Computed properties of Al5N4Sb (R3m)

This crystal was modelled from Ga5As4Sb (R3m; itself made from GaAs by substitution) by replacing Ga by Al, then replacing As by N.

Method
r2SCAN: meta-GGA DFT (our DFT code), gave the structure
PBEsol: plane-wave DFT (our DFT code), relaxed for itself
PET-MAD-S 1.6: machine-learned potential, relaxed for itself

Computing times, on virtual CPUs of a shared AMD EPYC server
Method | k-points | One run
r2SCAN (our DFT code) | 10×10×10 | 2.1 min on 1 CPU
PBEsol (our DFT code) | 10×10×10 | 75 s on 1 CPU
TASK (VASP) | 10×10×10 | not given
r2SCAN+D3(BJ) (our DFT code) | 10×10×10 | 79 s on 1 CPU
HSE06 (VASP) | 10×10×10 | not given
PET-MAD-S 1.6 | n/a | under 1 s on 1 CPU
One run is the wall time to compute the 10-atom cell from scratch, at fixed geometry with those k-points, plus any analysis of its bands, orbitals and charges, which differs between methods. HSE06 (VASP) takes its exact exchange from every second k-point along each axis.

An atom moved by 1.4 Å as the cell relaxed, so its bonds may not be those that it was built with. The cell's proportions changed by 27% as it relaxed. A machine-learned potential finds that this structure, once disturbed, distorts and gains at least 21 meV per atom. The density of states is a broadened average over interpolated bands, and can be 20% or more from the value at the Fermi level itself.

Structure
The crystal is trigonal (R3m). Its primitive cell in POSCAR format:
Al5N4Sb
1.0
-1.5448 2.6757 0
1.5448 2.6757 0
-1.5448 -0.8919 -16.328
Al N Sb
5 4 1
Direct
0.9962 0.0077 0.0115
0.6113 0.7773 0.166
0.2263 0.5474 0.3211
0.7657 0.4686 0.7029
0.381 0.238 0.857
0.9574 0.0851 0.1277
0.5726 0.8548 0.2821
0.7267 0.5466 0.8199
0.3423 0.3155 0.9732
0.1705 0.659 0.4885

Stability
At 0 K, r2SCAN finds no imaginary vibration at the zone centre, though PBEsol finds it unstable against strain.

Properties
Method | Formation energy (eV/atom) | Volume per atom (Å³) | Density of states at E_F (states/eV per atom) | Highest phonon at Γ (cm⁻¹)
r2SCAN | −1.157 | 13.50 | 0.09 | 842
PBEsol | −1.049 | 13.27 | 0.10 | 807
PET-MAD-S 1.6 | −1.175 | 13.48 | n/a | 824

It has no band gap in r2SCAN, and the states at the Fermi level are mainly Al p and Al s. It has none in HSE06 either.